Relaxed structures: SbAlO3

In SbAlO3, a fraction x of the Al atoms was replaced by Sc. Every composition used one cell of 10 atoms with 2 of these sites, and the atoms and the lattice relaxed.

SbAlO3 (R3m), relaxed in r2SCAN+rVV10 (VASP):
{"group": "R3m", "cell": {"a": 5.371, "c": 6.734}, "sites": [["Al", "3a", 0, 0, 0.456], ["O", "9b", 0.0173, 0.5086, 0.9177], ["Sb", "3a", 0, 0, 0.036]]}

SbAlO3 (R3m), relaxed in OFR2 (VASP):
{"group": "R3m", "cell": {"a": 5.379, "c": 6.76}, "sites": [["Al", "3a", 0, 0, 0.4553], ["O", "9b", 0.0171, 0.5086, 0.9181], ["Sb", "3a", 0, 0, 0.0355]]}

Sb2ScAlO6 (R3m), relaxed in HSE06 (VASP):
{"group": "R3m", "cell": {"a": 5.605, "c": 14.374}, "sites": [["Al", "3a", 0, 0, 0.2846], ["O", "9b", 0.0111, 0.5056, 0.5592], ["O", "9b", 0.0341, 0.5171, 0.0502], ["Sb", "3a", 0, 0, 0.4812], ["Sb", "3a", 0, 0, 0.9829], ["Sc", "3a", 0, 0, 0.7799]]}

Sb2ScAlO6 (R3m), relaxed in PBEsol (VASP):
{"group": "R3m", "cell": {"a": 5.581, "c": 14.25}, "sites": [["Al", "3a", 0, 0, 0.7352], ["O", "9b", 0.1719, 0.3439, 0.7959], ["O", "9b", 0.1834, 0.3669, 0.3044], ["Sb", "3a", 0, 0, 0.035], ["Sb", "3a", 0, 0, 0.5357], ["Sc", "3a", 0, 0, 0.2403]]}

Sb2ScAlO6 (R3m), relaxed in r2SCAN+rVV10 (VASP):
{"group": "R3m", "cell": {"a": 5.596, "c": 14.219}, "sites": [["Al", "3a", 0, 0, 0.7153], ["O", "9b", 0.172, 0.3441, 0.7748], ["O", "9b", 0.1842, 0.3685, 0.2838], ["Sb", "3a", 0, 0, 0.0154], ["Sb", "3a", 0, 0, 0.5165], ["Sc", "3a", 0, 0, 0.2205]]}

Sb2ScAlO6 (R3m), relaxed in OFR2 (VASP):
{"group": "R3m", "cell": {"a": 5.591, "c": 14.259}, "sites": [["Al", "3a", 0, 0, 0.7352], ["O", "9b", 0.1719, 0.3438, 0.7956], ["O", "9b", 0.1835, 0.3671, 0.3042], ["Sb", "3a", 0, 0, 0.0355], ["Sb", "3a", 0, 0, 0.5364], ["Sc", "3a", 0, 0, 0.2404]]}

SbScO3 (R3m), relaxed in r2SCAN+rVV10 (VASP):
{"group": "R3m", "cell": {"a": 5.854, "c": 7.404}, "sites": [["O", "9b", 0.0317, 0.5159, 0.9067], ["Sb", "3a", 0, 0, 0.0639], ["Sc", "3a", 0, 0, 0.4611]]}
